Tetragonal CaTi2Bi2O from first principles

CaTi2Bi2O was modelled from BaTi2Bi2O (P4/mmm) by replacing Ba by Ca.

Structure relaxed by PBEsol in a DFT program. Relaxed separately: the machine-learned potential MACE-MPA-0.

Computing times, on virtual CPUs of a shared Intel Xeon (Granite Rapids) server
Method | k-points | One run
PBEsol | 9×9×4 | 18 s on 1 CPU
r2SCAN+rVV10 | 9×9×4 | 43 s on 1 CPU
MACE-MPA-0 | n/a | under 1 s on 1 CPU
One run is the wall time to compute the 6-atom cell from scratch, at fixed geometry with those k-points, plus any analysis of its bands, orbitals and charges, which differs between methods.

The density of states is a broadened average over interpolated bands, and can be 20% or more from the value at the Fermi level itself.

data_CaTi2Bi2O
_symmetry_space_group_name_H-M 'P4/mmm'
_symmetry_Int_Tables_number 123
_cell_length_a 3.994
_cell_length_b 3.994
_cell_length_c 8.131
_cell_angle_alpha 90
_cell_angle_beta 90
_cell_angle_gamma 90
loop_
_atom_site_label
_atom_site_fract_x
_atom_site_fract_y
_atom_site_fract_z
O1 0.5 0.5 0
Ti1 0 0.5 0
Ca1 0.5 0.5 0.5
Bi1 0 0 0.2681

At 0 K, PBEsol finds no imaginary vibration at the zone centre, though MACE-MPA-0 finds it unstable, with imaginary vibration in a supercell of 24 atoms (down to 51i cm⁻¹).

Property | PBEsol | MACE-MPA-0
Formation energy (eV/atom) | −1.220 | −1.208
Volume per atom (Å³) | 21.61 | 22.11
Bulk modulus (GPa) | 75 | 67
Density of states at E_F (states/eV per atom) | 0.62 | n/a
Shear modulus (GPa) | 6 | 25
Highest phonon at Γ (cm⁻¹) | 573 | 467

It has no band gap in PBEsol.